Relaxed structures: CuGaS2

In CuGaS2, one Ga atom in 8 was replaced by Rh or Re. All runs used one cell of 32 atoms, in which the atoms and the lattice relaxed.

Rh substituting for Ga in CuGaS2 (I-42d), 1 in 8, relaxed in r2SCAN (VASP) (doubtful: two programs disagree under PBEsol):
{"group": "I-4", "cell": {"a": 7.552, "c": 20.782}, "sites": [["Cu", "4e", 0, 0, 0.2511], ["Cu", "4f", 0, 0.5, 0.5015], ["Cu", "8g", 0.2424, 0.2505, 0.6244], ["Ga", "2a", 0, 0, 0], ["Ga", "2c", 0, 0.5, 0.25], ["Ga", "2d", 0, 0.5, 0.75], ["Ga", "8g", 0.2455, 0.7459, 0.6231], ["Rh", "2b", 0, 0, 0.5], ["S", "8g", 0.0008, 0.2492, 0.0629], ["S", "8g", 0.002, 0.7507, 0.8121], ["S", "8g", 0.0021, 0.254, 0.5599], ["S", "8g", 0.0027, 0.2501, 0.3135]]}

Rh substituting for Ga in CuGaS2 (I-42d), 1 in 8, relaxed in PBEsol (VASP) (doubtful: two programs disagree under PBEsol):
{"group": "I-4", "cell": {"a": 7.5, "c": 20.7}, "sites": [["Cu", "4e", 0, 0, 0.2511], ["Cu", "4f", 0, 0.5, 0.5012], ["Cu", "8g", 0.2441, 0.2505, 0.6244], ["Ga", "2a", 0, 0, 0], ["Ga", "2c", 0, 0.5, 0.25], ["Ga", "2d", 0, 0.5, 0.75], ["Ga", "8g", 0.2443, 0.746, 0.6229], ["Rh", "2b", 0, 0, 0.5], ["S", "8g", 0.0007, 0.2481, 0.3136], ["S", "8g", 0.0022, 0.2513, 0.0628], ["S", "8g", 0.0039, 0.7526, 0.8122], ["S", "8g", 0.0049, 0.2536, 0.5594]]}

Re substituting for Ga in CuGaS2 (I-42d), 1 in 8, relaxed in r2SCAN (VASP) (doubtful: two programs disagree under PBEsol):
{"group": "I-4", "cell": {"a": 7.512, "c": 21.067}, "sites": [["Cu", "4e", 0, 0, 0.2514], ["Cu", "4f", 0, 0.5, 0.5022], ["Cu", "8g", 0.2465, 0.249, 0.6241], ["Ga", "2a", 0, 0, 0], ["Ga", "2c", 0, 0.5, 0.25], ["Ga", "2d", 0, 0.5, 0.75], ["Ga", "8g", 0.2458, 0.2504, 0.8745], ["Re", "2b", 0, 0, 0.5], ["S", "8g", 0.0003, 0.7496, 0.0623], ["S", "8g", 0.0004, 0.7512, 0.5617], ["S", "8g", 0.0013, 0.2508, 0.313], ["S", "8g", 0.0045, 0.751, 0.8119]]}

Re substituting for Ga in CuGaS2 (I-42d), 1 in 8, relaxed in PBEsol (VASP) (doubtful: two programs disagree under PBEsol):
{"group": "I-4", "cell": {"a": 7.46, "c": 20.995}, "sites": [["Cu", "4e", 0, 0, 0.2514], ["Cu", "4f", 0, 0.5, 0.502], ["Cu", "8g", 0.2478, 0.2487, 0.6242], ["Ga", "2a", 0, 0, 0], ["Ga", "2c", 0, 0.5, 0.25], ["Ga", "2d", 0, 0.5, 0.75], ["Ga", "8g", 0.2452, 0.251, 0.8746], ["Re", "2b", 0, 0, 0.5], ["S", "8g", 0.0004, 0.7511, 0.313], ["S", "8g", 0.0012, 0.2524, 0.0622], ["S", "8g", 0.0022, 0.2491, 0.5612], ["S", "8g", 0.0071, 0.7529, 0.8119]]}
